Relaxed structures: Ga2MnWO8

Films of Ga2MnWO8 were cut with (010) or (100) faces. Each has the bulk's composition, and bare surfaces. Indices refer to the conventional cell of the ordered crystal (Cmmm). The in-plane lattice was held at the bulk's, and all atoms relaxed.

The (010) surface of Ga2MnWO8 (Cmmm), 10.0 Å film, spin-polarized, relaxed in r2SCAN:
36
Lattice="5.8323 0 0 0 6.3194 0 0 0 22.1541" pbc="T T F"
O 1.439 3.16 6.54
O 4.393 3.16 6.54
W 2.916 3.16 7.567
O 0 1.25 7.676
O 2.916 1.205 7.659
O 0 5.07 7.676
O 2.916 5.114 7.659
Mn 0 3.16 7.829
Ga 1.42 0 7.9
Ga 4.412 0 7.9
O 1.48 3.16 9.022
O 4.353 3.16 9.022
O 1.466 0 9.835
O 4.366 0 9.835
Mn 0 0 11.077
W 2.916 0 11.077
O 0 1.856 11.077
O 2.916 1.894 11.077
Ga 1.416 3.16 11.077
Ga 4.416 3.16 11.077
O 2.916 4.425 11.077
O 0 4.464 11.077
O 1.466 0 12.319
O 4.366 0 12.319
O 1.48 3.16 13.132
O 4.353 3.16 13.132
Ga 1.42 0 14.254
Ga 4.412 0 14.254
Mn 0 3.16 14.326
O 0 1.25 14.478
O 2.916 1.205 14.496
O 0 5.07 14.478
O 2.916 5.114 14.496
W 2.916 3.16 14.587
O 1.439 3.16 15.614
O 4.393 3.16 15.614

The (010) surface of Ga2MnWO8 (Cmmm), 10.0 Å film, spin-polarized, relaxed in PBEsol:
36
Lattice="5.8131 0 0 0 6.3239 0 0 0 22.1541" pbc="T T F"
O 1.425 3.162 6.535
O 4.388 3.162 6.535
O 2.907 1.207 7.642
W 2.907 3.162 7.565
O 2.907 5.117 7.642
O 0 1.256 7.661
O 0 5.068 7.661
Mn 0 3.162 7.819
Ga 1.415 0 7.891
Ga 4.398 0 7.891
O 1.474 3.162 9.013
O 4.339 3.162 9.013
O 1.458 0 9.832
O 4.355 0 9.832
Mn 0 0 11.077
W 2.907 0 11.077
O 0 1.852 11.077
O 2.907 1.897 11.077
Ga 1.413 3.162 11.077
Ga 4.4 3.162 11.077
O 2.907 4.427 11.077
O 0 4.472 11.077
O 1.458 0 12.322
O 4.355 0 12.322
O 1.474 3.162 13.141
O 4.339 3.162 13.141
Ga 1.415 0 14.264
Ga 4.398 0 14.264
Mn 0 3.162 14.335
O 2.907 1.207 14.512
O 0 1.256 14.493
O 0 5.068 14.493
O 2.907 5.117 14.512
W 2.907 3.162 14.59
O 1.425 3.162 15.619
O 4.388 3.162 15.619

The (100) surface of Ga2MnWO8 (Cmmm), 9.5 Å film, spin-polarized, relaxed in r2SCAN:
36
Lattice="5.8323 0 0 0 6.6333 0 0 0 21.9139" pbc="T T F"
O 0 0 6.514
O 2.916 0 6.46
O 1.548 2.11 7.513
O 4.284 2.11 7.513
O 1.548 4.523 7.513
O 4.284 4.523 7.513
Mn 0 3.317 7.642
Ga 1.398 0 7.669
Ga 4.435 0 7.669
W 2.916 3.317 7.943
O 2.916 0 9.023
O 0 0 9.082
O 0 3.317 9.633
O 2.916 3.317 9.737
Mn 0 0 10.957
W 2.916 0 10.957
O 1.486 1.272 10.957
O 4.347 1.272 10.957
Ga 1.314 3.317 10.957
Ga 4.518 3.317 10.957
O 1.486 5.362 10.957
O 4.347 5.362 10.957
O 2.916 3.317 12.177
O 0 3.317 12.28
O 0 0 12.831
O 2.916 0 12.891
W 2.916 3.317 13.97
Ga 1.398 0 14.245
Ga 4.435 0 14.245
Mn 0 3.317 14.272
O 1.548 2.11 14.401
O 4.284 2.11 14.401
O 1.548 4.523 14.401
O 4.284 4.523 14.401
O 0 0 15.4
O 2.916 0 15.454

The (100) surface of Ga2MnWO8 (Cmmm), 9.5 Å film, spin-polarized, relaxed in PBEsol:
36
Lattice="5.8131 0 0 0 6.6523 0 0 0 21.9139" pbc="T T F"
O 0 0 6.482
O 2.907 0 6.507
O 1.506 2.13 7.548
O 4.307 2.13 7.548
O 1.506 4.523 7.548
O 4.307 4.523 7.548
Ga 1.436 0 7.617
Ga 4.377 0 7.617
Mn 0 3.326 7.747
W 2.907 3.326 7.93
O 0 0 9.078
O 2.907 0 9.064
O 0 3.326 9.634
O 2.907 3.326 9.732
Mn 0 0 10.957
W 2.907 0 10.957
O 1.465 1.288 10.957
O 4.348 1.288 10.957
Ga 1.343 3.326 10.957
Ga 4.47 3.326 10.957
O 1.465 5.365 10.957
O 4.348 5.365 10.957
O 2.907 3.326 12.182
O 0 3.326 12.28
O 0 0 12.836
O 2.907 0 12.85
W 2.907 3.326 13.984
Mn 0 3.326 14.167
Ga 1.436 0 14.297
Ga 4.377 0 14.297
O 1.506 2.13 14.366
O 4.307 2.13 14.366
O 1.506 4.523 14.366
O 4.307 4.523 14.366
O 0 0 15.432
O 2.907 0 15.407
